Ta3Pb3Se4S2 (P321)

Ta3Pb3Se4S2 was derived from TaPbSe2 (P-6m2) by replacing 33.3% of the Se by S in an ordered pattern.

Method
VASP relaxed the cell in LDA, with PBE PAW potentials (S, Se, Ta_pv, Pb_d), a 450 eV cutoff, Gaussian smearing of 0.1 eV. A copy was also relaxed with the machine-learned potential PET-OMat-S.

Computing times, on virtual CPUs of a shared server
Method | k-points | One run
LDA (VASP) | 7×7×4 | 2.8 min on 2 CPUs
PET-OMat-S | n/a | under 1 s on 1 CPU
One run is the wall time to compute the 12-atom cell from scratch, at fixed geometry with those k-points, plus any analysis of its bands, orbitals and charges, which differs between methods.

The density of states is a broadened average over interpolated bands, and can be 20% or more from the value at the Fermi level itself. The orbitals' densities at the program's own Fermi level add up to more than the LDA density of states. Two such values in three are over 10% too low, and some by half. The formation energy's elemental references include the S8 molecule.

Properties
Formation energy (eV/atom): LDA gives −0.811, PET-OMat-S gives −0.725
Volume per atom (Å³): LDA gives 22.35, PET-OMat-S gives 24.02
Bulk modulus (GPa): PET-OMat-S gives 59
Density of states within 0.4 eV of E_F (states/eV per atom): LDA gives 0.33

It has no band gap in LDA.

Stability
At 0 K, PET-OMat-S finds no imaginary vibration in a supercell of 48 atoms.

Structure
data_Ta3Pb3Se4S2
_symmetry_space_group_name_H-M 'P321'
_symmetry_Int_Tables_number 150
_cell_length_a 5.822
_cell_length_b 5.822
_cell_length_c 9.139
_cell_angle_alpha 90
_cell_angle_beta 90
_cell_angle_gamma 120
loop_
_atom_site_label
_atom_site_fract_x
_atom_site_fract_y
_atom_site_fract_z
Se1 0 0 0.3212
S1 0.3333 0.6667 0.3352
Se2 0.6667 0.3333 0.3131
Ta1 0 0.3393 0.5
Pb1 0 0 0
Pb2 0.3333 0.6667 0.0171